Relaxed structures: Fe2Pt

The outermost plane of Fe on both faces of a (001) film of Fe2Pt was replaced by Co, Ni or Cu. The film has 12 atoms in its cell. They relaxed, at the in-plane lattice that an earlier step gave it.

A (001) film of Fe2Pt, about 11 Å thick, spin-polarized, relaxed in PBEsol:
12
Lattice="3.6871 0 0 0 3.6871 0 0 0 22.3946" pbc="T T F"
Pt 1.844 1.844 6.57
Fe 0 0 6.705
Fe 1.844 0 8.376
Fe 0 1.844 8.392
Fe 0 0 10.239
Pt 1.844 1.844 10.211
Pt 1.844 0 12.184
Fe 0 1.844 12.155
Fe 0 0 14.003
Fe 1.844 1.844 14.018
Fe 0 1.844 15.69
Pt 1.844 0 15.824

A (001) film of Fe2Pt, about 11 Å thick, spin-polarized, relaxed in r2SCAN:
12
Lattice="3.6871 0 0 0 3.6871 0 0 0 22.3946" pbc="T T F"
Fe 0 0 6.186
Pt 1.844 1.844 6.397
Fe 1.844 0 8.23
Fe 0 1.844 8.251
Fe 0 0 10.248
Pt 1.844 1.844 10.161
Fe 0 1.844 12.147
Pt 1.844 0 12.234
Fe 0 0 14.144
Fe 1.844 1.844 14.165
Pt 1.844 0 15.998
Fe 0 1.844 16.208

A (001) film of Fe2Pt, about 11 Å thick, with Co for the outermost Fe, spin-polarized, relaxed in PBEsol:
12
Lattice="3.6871 0 0 0 3.6871 0 0 0 22.2536" pbc="T T F"
Pt 1.844 1.844 6.52
Co 0 0 6.727
Fe 1.844 0 8.283
Fe 0 1.844 8.295
Pt 1.844 1.844 10.136
Fe 0 0 10.183
Pt 1.844 0 12.117
Fe 0 1.844 12.07
Fe 0 0 13.959
Fe 1.844 1.844 13.97
Co 0 1.844 15.526
Pt 1.844 0 15.734

A (001) film of Fe2Pt, about 11 Å thick, with Co for the outermost Fe, spin-polarized, relaxed in r2SCAN:
12
Lattice="3.6871 0 0 0 3.6871 0 0 0 22.2536" pbc="T T F"
Co 0 0 6.418
Pt 1.844 1.844 6.361
Fe 1.844 0 8.18
Fe 0 1.844 8.197
Pt 1.844 1.844 10.105
Fe 0 0 10.173
Pt 1.844 0 12.149
Fe 0 1.844 12.081
Fe 0 0 14.057
Fe 1.844 1.844 14.074
Co 0 1.844 15.836
Pt 1.844 0 15.892

A (001) film of Fe2Pt, about 11 Å thick, with Ni for the outermost Fe, spin-polarized, relaxed in PBEsol:
12
Lattice="3.6871 0 0 0 3.6871 0 0 0 22.2536" pbc="T T F"
Pt 1.844 1.844 6.528
Ni 0 0 6.641
Fe 1.844 0 8.267
Fe 0 1.844 8.282
Pt 1.844 1.844 10.142
Fe 0 0 10.182
Pt 1.844 0 12.112
Fe 0 1.844 12.071
Fe 0 0 13.972
Fe 1.844 1.844 13.986
Ni 0 1.844 15.612
Pt 1.844 0 15.726

A (001) film of Fe2Pt, about 11 Å thick, with Ni for the outermost Fe, spin-polarized, relaxed in r2SCAN:
12
Lattice="3.6871 0 0 0 3.6871 0 0 0 22.2536" pbc="T T F"
Pt 1.844 1.844 6.395
Ni 0 0 6.482
Fe 1.844 0 8.172
Fe 0 1.844 8.188
Pt 1.844 1.844 10.106
Fe 0 0 10.169
Pt 1.844 0 12.147
Fe 0 1.844 12.085
Fe 0 0 14.066
Fe 1.844 1.844 14.081
Ni 0 1.844 15.771
Pt 1.844 0 15.858

A (001) film of Fe2Pt, about 11 Å thick, with Cu for the outermost Fe, spin-polarized, relaxed in PBEsol:
12
Lattice="3.6871 0 0 0 3.6871 0 0 0 22.2536" pbc="T T F"
Cu 0 0 6.511
Pt 1.844 1.844 6.535
Fe 1.844 0 8.275
Fe 0 1.844 8.3
Pt 1.844 1.844 10.142
Fe 0 0 10.204
Fe 0 1.844 12.05
Pt 1.844 0 12.112
Fe 0 0 13.953
Fe 1.844 1.844 13.978
Pt 1.844 0 15.719
Cu 0 1.844 15.742

A (001) film of Fe2Pt, about 11 Å thick, with Cu for the outermost Fe, spin-polarized, relaxed in r2SCAN:
12
Lattice="3.6871 0 0 0 3.6871 0 0 0 22.2536" pbc="T T F"
Cu 0 0 6.323
Pt 1.844 1.844 6.391
Fe 1.844 0 8.17
Fe 0 1.844 8.188
Pt 1.844 1.844 10.097
Fe 0 0 10.181
Fe 0 1.844 12.073
Pt 1.844 0 12.157
Fe 0 0 14.065
Fe 1.844 1.844 14.083
Pt 1.844 0 15.863
Cu 0 1.844 15.931
